Computed properties of Ru2CoSn (P42/mmc)

This crystal was derived from Ru2FeSn (Fm-3m) by replacing Fe by Co, then rearranging the Co and Sn atoms into a pattern of space group P42/mmc.

We optimised the atoms and lattice with plane-wave PBEsol, keeping the symmetry. We then ran r2SCAN on the result. For comparison we relaxed it with the machine-learned potential SevenNet-l3i5.

Computing times, on virtual CPUs of a shared Intel Xeon (Granite Rapids) server
Method | k-points | Work | Runs | Total CPU time
PBEsol | 5×5×5 | 4 cells of 16 atoms, relaxed | 24 | 47 min
SevenNet-l3i5 | n/a | 4 cells of 16 atoms, relaxed, some with phonons and elastic constants | 47 | 0.8 min
This crystal was computed as one of a series. A total includes any relaxation, mostly from another method's geometry, and further runs for band edges, spin states, other properties or references, whose cells and meshes can differ.

Bulk Ru2CoSn (P42/mmc order) was computed with parallel spins. At its relaxed geometry under PBEsol, the lower of two antiparallel starts ends within 15 meV per magnetic atom, so the true order is left open. The k-mesh alone can make changes of about 3% in the density of states, so its trend here is hardly resolved.

Property | Method and value
Formation energy (eV/atom) | PBEsol gives 0.211, SevenNet-l3i5 gives 0.144
Spin moment per atom (μB) | PBEsol gives 0.61, r2SCAN gives 0.96
Volume per atom (Å³) | PBEsol gives 14.23, SevenNet-l3i5 gives 14.76
Bulk modulus (GPa) | SevenNet-l3i5 gives 214

It has no band gap in PBEsol, and the states at the Fermi level are mainly Co d and Ru d.

At 0 K, SevenNet-l3i5 finds it unstable, with imaginary vibration at the zone centre (down to 71i cm⁻¹). In PBEsol another ordering, of space group Fm-3m, lies 48 meV/atom lower.

data_Ru2CoSn
_symmetry_space_group_name_H-M 'P42/mmc'
_symmetry_Int_Tables_number 131
_cell_length_a 6.109
_cell_length_b 6.109
_cell_length_c 6.101
_cell_angle_alpha 90
_cell_angle_beta 90
_cell_angle_gamma 90
loop_
_atom_site_label
_atom_site_fract_x
_atom_site_fract_y
_atom_site_fract_z
Co1 0 0.5 0
Co2 0 0 0
Sn1 0.5 0.5 0
Sn2 0.5 0 0
Ru1 0.2396 0.2396 0.25